Computed properties of NbTi2Al6 (C222)

NbTi2Al6 was derived from NbW2Al6 (C222; itself made from WAl2 by substitution) by replacing W by Ti.

Method
We optimised the atoms and lattice with plane-wave r2SCAN in VASP, keeping the symmetry. For comparison we relaxed it with PBEsol (VASP) and the machine-learned potential MACE-MPA-0.

Computing times, on virtual CPUs of a shared Intel Xeon server
Method | k-points | One run
r2SCAN (VASP) | 8×8×5 | not given
r2SCAN (GPAW) | 8×8×5 | 3.7 min on 8 CPUs
PBEsol (VASP) | 8×8×5 | not given
rSCAN (VASP) | 8×8×5 | not given
MACE-MPA-0 | n/a | under 1 s on 1 CPU
One run is the wall time to compute the 9-atom cell from scratch, at fixed geometry with those k-points, plus any analysis of its bands, orbitals and charges, which differs between methods.

A machine-learned potential finds that this structure, once disturbed, distorts and gains at least 82 meV per atom. The density of states is a broadened average over interpolated bands, and can be 20% or more from the value at the Fermi level itself.

Structure
The crystal is orthorhombic (C222). Its primitive cell in POSCAR format:
NbTi2Al6
1.0
2.4904 -4.3185 0
2.4904 4.3185 0
0 0 6.9733
Al Nb Ti
6 1 2
Direct
0.1736 0.8264 0.5
0.358 0.1781 0.1676
0.8219 0.642 0.8324
0.8264 0.1736 0.5
0.642 0.8219 0.1676
0.1781 0.358 0.8324
0.5 0.5 0.5
0.5 0 0.8344
0 0.5 0.1656

Properties
Formation energy (eV/atom): r2SCAN gives −0.148, PBEsol gives −0.133, MACE-MPA-0 gives −0.234
Volume per atom (Å³): r2SCAN gives 16.67, PBEsol gives 16.52, MACE-MPA-0 gives 16.89
Density of states at E_F (states/eV per atom): r2SCAN gives 0.98, PBEsol gives 1.07

It has no band gap in r2SCAN.

Stability
At 0 K, MACE-MPA-0 finds it unstable, with imaginary vibration at the zone centre (down to 69i cm⁻¹).